Relaxed structures: Hg2ZnSe3

Films of Hg2ZnSe3 with (11-20) faces were cut to different thicknesses. Each has the bulk's composition, and bare surfaces. Indices refer to the conventional cell of the ordered crystal (P3m1). On the cubic axes of the simpler crystal in which Zn and Hg aren't told apart, (11-20) is of the type {110}. The in-plane lattice was held at the bulk's, and all atoms relaxed.

The (11-20) surface of Hg2ZnSe3 (P3m1), 4.2 Å film, relaxed in r2SCAN:
12
Lattice="10.4931 0 0 0 7.3348 0 0 0 15.1051" pbc="T T F"
Se 4.64 1.112 6.227
Se 1.036 5.898 6.181
Se 7.846 3.469 6.493
Hg 3.436 6.289 7.149
Zn 6.811 1.41 7.209
Hg 10.334 3.826 7.268
Hg 10.334 0.159 7.837
Zn 6.811 5.078 7.896
Hg 3.436 2.621 7.956
Se 7.846 7.137 8.612
Se 1.036 2.231 8.924
Se 4.64 4.78 8.878

The (11-20) surface of Hg2ZnSe3 (P3m1), 4.2 Å film, relaxed in PBEsol:
12
Lattice="10.3942 0 0 0 7.291 0 0 0 15.1051" pbc="T T F"
Se 4.591 1.107 6.23
Se 1.022 5.867 6.19
Se 7.773 3.446 6.473
Hg 3.407 6.253 7.149
Zn 6.752 1.398 7.218
Hg 10.236 3.803 7.261
Hg 10.236 0.157 7.844
Zn 6.752 5.044 7.887
Hg 3.407 2.608 7.956
Se 7.773 7.092 8.632
Se 1.022 2.221 8.915
Se 4.591 4.752 8.875

The (11-20) surface of Hg2ZnSe3 (P3m1), 6.3 Å film, relaxed in r2SCAN:
18
Lattice="10.4931 0 0 0 7.3348 0 0 0 17.2101" pbc="T T F"
Se 4.617 1.239 6.241
Se 0.848 6.115 6.222
Se 7.704 3.57 6.519
Hg 3.353 6.371 6.817
Hg 10.247 3.85 6.921
Zn 6.863 1.38 7.053
Hg 3.847 2.209 8.605
Se 1.097 2.303 8.605
Zn 7.025 4.723 8.605
Se 4.559 4.816 8.605
Hg 0.166 7.104 8.605
Se 7.858 7.145 8.605
Zn 6.863 1.38 10.157
Hg 10.247 3.85 10.289
Hg 3.353 6.371 10.393
Se 7.704 3.57 10.691
Se 4.617 1.239 10.969
Se 0.848 6.115 10.988

The (11-20) surface of Hg2ZnSe3 (P3m1), 6.3 Å film, relaxed in PBEsol:
18
Lattice="10.3942 0 0 0 7.291 0 0 0 17.2101" pbc="T T F"
Se 0.84 6.082 6.238
Se 4.562 1.241 6.254
Se 7.634 3.55 6.519
Hg 3.327 6.337 6.844
Hg 10.162 3.833 6.944
Zn 6.796 1.374 7.077
Hg 3.801 2.2 8.605
Se 1.083 2.274 8.605
Zn 6.972 4.675 8.605
Se 4.517 4.78 8.605
Hg 0.144 7.06 8.605
Se 7.789 7.085 8.605
Zn 6.796 1.374 10.133
Hg 10.162 3.833 10.266
Hg 3.327 6.337 10.366
Se 7.634 3.55 10.691
Se 4.562 1.241 10.956
Se 0.84 6.082 10.972

The (11-20) surface of Hg2ZnSe3 (P3m1), 8.4 Å film, relaxed in r2SCAN:
24
Lattice="10.4931 0 0 0 7.3348 0 0 0 19.3152" pbc="T T F"
Se 4.646 1.133 6.137
Se 0.965 6.007 6.129
Se 7.719 3.581 6.557
Hg 3.413 6.315 7.018
Hg 10.242 3.899 7.114
Zn 6.795 1.434 7.164
Hg 10.459 0.037 8.107
Hg 3.571 2.443 8.107
Zn 7.005 4.791 8.536
Se 7.819 7.205 8.683
Se 1.006 2.353 8.796
Se 4.564 4.811 8.801
Se 4.564 1.144 10.515
Se 1.006 6.021 10.519
Se 7.819 3.537 10.632
Zn 7.005 1.124 10.779
Hg 10.459 3.704 11.208
Hg 3.571 6.111 11.208
Hg 10.242 0.232 12.201
Zn 6.795 5.101 12.151
Hg 3.413 2.648 12.297
Se 7.719 7.248 12.758
Se 0.965 2.339 13.186
Se 4.646 4.8 13.178

The (11-20) surface of Hg2ZnSe3 (P3m1), 8.4 Å film, relaxed in PBEsol:
24
Lattice="10.3942 0 0 0 7.291 0 0 0 19.3152" pbc="T T F"
Se 4.592 1.153 6.166
Se 0.934 5.993 6.155
Se 7.641 3.563 6.56
Hg 3.369 6.301 7.006
Hg 10.148 3.882 7.111
Zn 6.736 1.425 7.192
Hg 3.569 2.401 8.197
Hg 10.377 7.273 8.208
Zn 6.949 4.757 8.545
Se 7.744 7.152 8.705
Se 0.989 2.338 8.785
Se 4.513 4.798 8.781
Se 4.513 1.153 10.534
Se 0.989 5.984 10.53
Se 7.744 3.507 10.61
Zn 6.949 1.111 10.77
Hg 10.377 3.627 11.107
Hg 3.569 6.046 11.119
Zn 6.736 5.071 12.123
Hg 10.148 0.237 12.205
Hg 3.369 2.656 12.309
Se 7.641 7.209 12.756
Se 4.592 4.798 13.149
Se 0.934 2.348 13.16

The (11-20) surface of Hg2ZnSe3 (P3m1), 10.5 Å film, relaxed in r2SCAN:
30
Lattice="10.4931 0 0 0 7.3348 0 0 0 21.4202" pbc="T T F"
Se 0.854 6.125 6.127
Se 4.647 1.233 6.17
Se 7.683 3.604 6.607
Hg 3.329 6.419 6.825
Hg 10.223 3.937 6.977
Zn 6.811 1.43 7.174
Hg 3.738 2.344 8.386
Hg 0.006 7.223 8.38
Se 1.042 2.34 8.579
Zn 7.01 4.792 8.636
Se 4.55 4.872 8.579
Se 7.803 7.203 8.707
Zn 7.034 1.14 10.71
Se 4.574 1.208 10.71
Se 7.751 3.572 10.71
Hg 10.446 3.556 10.71
Se 0.847 6.083 10.71
Hg 3.484 6.089 10.71
Se 7.803 7.203 12.713
Se 1.042 2.34 12.841
Zn 7.01 4.792 12.784
Se 4.55 4.872 12.841
Hg 3.738 2.344 13.035
Hg 0.006 7.223 13.04
Zn 6.811 1.43 14.246
Hg 10.223 3.937 14.444
Hg 3.329 6.419 14.595
Se 7.683 3.604 14.814
Se 4.647 1.233 15.25
Se 0.854 6.125 15.294

The (11-20) surface of Hg2ZnSe3 (P3m1), 10.5 Å film, relaxed in PBEsol:
30
Lattice="10.3942 0 0 0 7.291 0 0 0 21.4202" pbc="T T F"
Se 4.592 1.236 6.196
Se 0.847 6.09 6.159
Se 7.607 3.586 6.62
Hg 3.306 6.384 6.86
Hg 10.132 3.917 7.009
Zn 6.742 1.425 7.211
Hg 3.691 2.328 8.406
Hg 0.003 7.172 8.402
Se 1.024 2.318 8.598
Se 4.502 4.836 8.595
Zn 6.95 4.755 8.651
Se 7.731 7.151 8.727
Zn 6.974 1.137 10.71
Se 4.525 1.207 10.71
Se 7.687 3.549 10.71
Hg 10.362 3.549 10.71
Se 0.847 6.052 10.71
Hg 3.47 6.058 10.71
Se 7.731 7.151 12.693
Se 1.024 2.318 12.822
Se 4.502 4.836 12.825
Zn 6.95 4.755 12.77
Hg 3.691 2.328 13.015
Hg 0.003 7.172 13.018
Zn 6.742 1.425 14.209
Hg 10.132 3.917 14.411
Hg 3.306 6.384 14.561
Se 7.607 3.586 14.8
Se 4.592 1.236 15.225
Se 0.847 6.09 15.261
